Relaxed structures: YSc2S3

Films of YSc2S3 with (11-20) faces were cut to different thicknesses. Each has the bulk's composition, and bare surfaces. Indices refer to the conventional cell of the ordered crystal (P-3m1). On the cubic axes of the simpler crystal in which Sc and Y aren't told apart, (11-20) is of the type {110}. The in-plane lattice was held at the bulk's, and all atoms relaxed.

The (11-20) surface of YSc2S3 (P-3m1), 3.7 Å film, relaxed in r2SCAN:
12
Lattice="9.2225 0 0 0 6.5086 0 0 0 14.8558" pbc="T T F"
S 7.62 0.973 6.304
S 1.602 5.536 6.304
S 4.611 3.254 6.351
Y 0 3.254 6.724
Sc 3.087 1.142 6.963
Sc 6.136 5.366 6.963
Sc 6.136 2.112 7.893
Sc 3.087 4.397 7.893
Y 0 0 8.132
S 4.611 0 8.505
S 1.602 2.282 8.552
S 7.62 4.227 8.552

The (11-20) surface of YSc2S3 (P-3m1), 3.7 Å film, relaxed in PBEsol:
12
Lattice="9.1156 0 0 0 6.429 0 0 0 14.8558" pbc="T T F"
S 7.542 0.956 6.292
S 1.574 5.473 6.292
S 4.558 3.214 6.37
Y 0 3.214 6.711
Sc 3.034 1.134 6.958
Sc 6.082 5.295 6.958
Sc 6.082 2.08 7.898
Sc 3.034 4.349 7.898
Y 0 0 8.144
S 4.558 0 8.486
S 1.574 2.258 8.564
S 7.542 4.171 8.564

The (11-20) surface of YSc2S3 (P-3m1), 5.6 Å film, relaxed in r2SCAN:
18
Lattice="9.2225 0 0 0 6.5086 0 0 0 16.7116" pbc="T T F"
S 7.565 1.034 6.402
S 1.657 5.475 6.402
S 4.611 3.254 6.485
Y 0 3.254 6.555
Sc 3.118 1.128 6.778
Sc 6.105 5.38 6.778
Y 0 0 8.356
S 4.611 0 8.356
Sc 6.113 2.136 8.356
S 1.585 2.241 8.356
S 7.637 4.268 8.356
Sc 3.11 4.372 8.356
Sc 3.118 1.128 9.934
Sc 6.105 5.38 9.934
Y 0 3.254 10.156
S 4.611 3.254 10.227
S 7.565 1.034 10.31
S 1.657 5.475 10.31

The (11-20) surface of YSc2S3 (P-3m1), 5.6 Å film, relaxed in PBEsol:
18
Lattice="9.1156 0 0 0 6.429 0 0 0 16.7116" pbc="T T F"
S 7.475 1.023 6.409
S 1.641 5.406 6.409
S 4.558 3.214 6.492
Y 0 3.214 6.579
Sc 3.083 1.112 6.782
Sc 6.032 5.317 6.782
Y 0 0 8.356
S 4.558 0 8.356
Sc 6.043 2.11 8.356
S 1.574 2.21 8.356
S 7.541 4.218 8.356
Sc 3.072 4.318 8.356
Sc 3.083 1.112 9.93
Sc 6.032 5.317 9.93
Y 0 3.214 10.132
S 4.558 3.214 10.219
S 7.475 1.023 10.302
S 1.641 5.406 10.302

The (11-20) surface of YSc2S3 (P-3m1), 7.4 Å film, relaxed in r2SCAN:
24
Lattice="9.2225 0 0 0 6.5086 0 0 0 18.5674" pbc="T T F"
S 7.555 1.041 6.364
S 1.668 5.467 6.364
S 4.611 3.254 6.458
Y 0 3.254 6.561
Sc 3.141 1.111 6.792
Sc 6.082 5.398 6.792
Y 0 0 8.287
Sc 6.119 2.142 8.307
Sc 3.103 4.366 8.307
S 4.611 0 8.434
S 1.621 2.208 8.371
S 7.601 4.3 8.371
S 4.611 3.254 10.134
S 7.601 1.046 10.196
S 1.621 5.463 10.196
Sc 3.103 1.112 10.261
Y 0 3.254 10.28
Sc 6.119 5.397 10.261
Sc 6.082 2.144 11.775
Sc 3.141 4.365 11.775
Y 0 0 12.006
S 4.611 0 12.109
S 1.668 2.213 12.203
S 7.555 4.296 12.203

The (11-20) surface of YSc2S3 (P-3m1), 7.4 Å film, relaxed in PBEsol:
24
Lattice="9.1156 0 0 0 6.429 0 0 0 18.5674" pbc="T T F"
S 7.462 1.03 6.381
S 1.653 5.399 6.381
S 4.558 3.214 6.474
Y 0 3.214 6.617
Sc 3.114 1.089 6.827
Sc 6.001 5.34 6.827
Y 0 0 8.296
Sc 6.051 2.114 8.317
Sc 3.064 4.315 8.317
S 1.608 2.179 8.387
S 7.508 4.25 8.387
S 4.558 0 8.461
S 4.558 3.214 10.106
S 7.508 1.035 10.181
S 1.608 5.394 10.181
Sc 3.064 1.1 10.251
Y 0 3.214 10.271
Sc 6.051 5.329 10.251
Sc 6.001 2.125 11.741
Sc 3.114 4.304 11.741
Y 0 0 11.95
S 4.558 0 12.093
S 1.653 2.185 12.187
S 7.462 4.244 12.187
